Crystal record: In2SbAlN4 (I-4)

This crystal was built from In2GaAlN4 (I-4; itself made from InAlN2 by substitution) by replacing Ga by Sb.

We optimised the atoms and lattice with plane-wave PBEsol in VASP, keeping the symmetry. For comparison we relaxed it with the machine-learned potential SevenNet-l3i5, r2SCAN (our DFT code) and PBE (our DFT code).

Computing times, on virtual CPUs of a shared Intel Xeon (Granite Rapids) server
Method | k-points | One run
PBEsol (VASP) | 11×11×11 | not given
PBE (our DFT code) | 11×11×11 | 3.1 min on 1 CPU
r2SCAN (our DFT code) | 11×11×11 | 3.1 min on 2 CPUs
SevenNet-l3i5 | n/a | under 1 s on 1 CPU
One run is the wall time to compute the 8-atom cell from scratch, at fixed geometry with those k-points, plus any analysis of its bands, orbitals and charges, which differs between methods.

A machine-learned potential finds that this structure, once disturbed, distorts and gains at least 27 meV per atom.

Property | PBEsol | SevenNet-l3i5 | r2SCAN | PBE
Band gap (eV) | 0.03 | n/a | 0.24 | 0.20
Formation energy (eV/atom) | −0.100 | −0.098 | −0.096 | 0.049
Volume per atom (Å³) | 14.77 | 15.00 | 14.86 | 15.26
Highest TO phonon at Γ (cm⁻¹) | 609 | 616 | n/a | n/a

In our DFT code, PBEsol gives a formation energy of −0.056 eV/atom.

At 0 K, PBEsol finds no imaginary vibration at the zone centre, though PBEsol in our DFT code finds it unstable against strain.

Tetragonal, I-4 (No. 82), with a = 4.906 Å, c = 9.819 Å
N 8g (0.234, 0.281, 0.138)
Al 2c (0, 1/2, 1/4)
Sb 2a (0, 0, 0)
In 2d (1/2, 0, 1/4), 2b (0, 0, 1/2)

Al has 4 N at 1.92 Å; In has 4 N at 2.17 to 2.19 Å; Sb has 4 N at 2.25 Å.